Relaxed structures: In4Se3S

One point defect at a time was put into In4Se3S: Se vacancy (site 2 of 3); In vacancy (site 2 of 4). The perfect cell has 32 atoms. Its lattice was held, and the atoms relaxed.

In4Se3S (P3m1), relaxed in PBE+D3(BJ) (GPAW):
{"group": "P3m1", "cell": {"a": 3.987, "c": 16.415}, "sites": [["In", "1b", "1/3", "2/3", 0.4178], ["In", "1b", "1/3", "2/3", 0.587], ["In", "1c", "2/3", "1/3", 0.0797], ["In", "1c", "2/3", "1/3", 0.9101], ["S", "1a", 0, 0, 0.842], ["Se", "1a", 0, 0, 0.1592], ["Se", "1c", "2/3", "1/3", 0.3381], ["Se", "1c", "2/3", "1/3", 0.6662]]}

A neutral Se vacancy (site 2 of 3) in In4Se3S (P3m1), 32-atom cell, relaxed in PBE+D3(BJ) (GPAW):
{"group": "P3m1", "cell": {"a": 7.974, "c": 16.415}, "sites": [["In", "1a", 0, 0, 0.0903], ["In", "1a", 0, 0, 0.9204], ["In", "1b", "1/3", "2/3", 0.4164], ["In", "1b", "1/3", "2/3", 0.5854], ["In", "3d", 0.0015, 0.5008, 0.0874], ["In", "3d", 0.0017, 0.5009, 0.9172], ["In", "3d", 0.2954, 0.1477, 0.5876], ["In", "3d", 0.3255, 0.1628, 0.4154], ["S", "1c", "2/3", "1/3", 0.1545], ["S", "3d", 0.1674, 0.3348, 0.1568], ["Se", "1a", 0, 0, 0.3297], ["Se", "1c", "2/3", "1/3", 0.8393], ["Se", "3d", 0.1649, 0.3298, 0.8376], ["Se", "3d", 0.5007, 0.0013, 0.3379], ["Se", "3d", 0.5021, 0.0042, 0.6608]]}

A neutral In vacancy (site 2 of 4) in In4Se3S (P3m1), 32-atom cell, spin-polarized, relaxed in PBE+D3(BJ) (GPAW):
{"group": "P3m1", "cell": {"a": 7.974, "c": 16.415}, "sites": [["In", "1a", 0, 0, 0.5012], ["In", "1c", "2/3", "1/3", 0.0925], ["In", "1c", "2/3", "1/3", 0.9218], ["In", "3d", 0.1679, 0.3358, 0.0931], ["In", "3d", 0.168, 0.3361, 0.922], ["In", "3d", 0.5039, 0.0078, 0.4155], ["In", "3d", 0.5039, 0.0078, 0.5858], ["S", "1b", "1/3", "2/3", 0.1646], ["S", "3d", 0.3325, 0.1663, 0.1606], ["Se", "1b", "1/3", "2/3", 0.8392], ["Se", "1c", "2/3", "1/3", 0.3308], ["Se", "1c", "2/3", "1/3", 0.6709], ["Se", "3d", 0.1437, 0.2874, 0.3693], ["Se", "3d", 0.1441, 0.2882, 0.633], ["Se", "3d", 0.3321, 0.166, 0.8427]]}
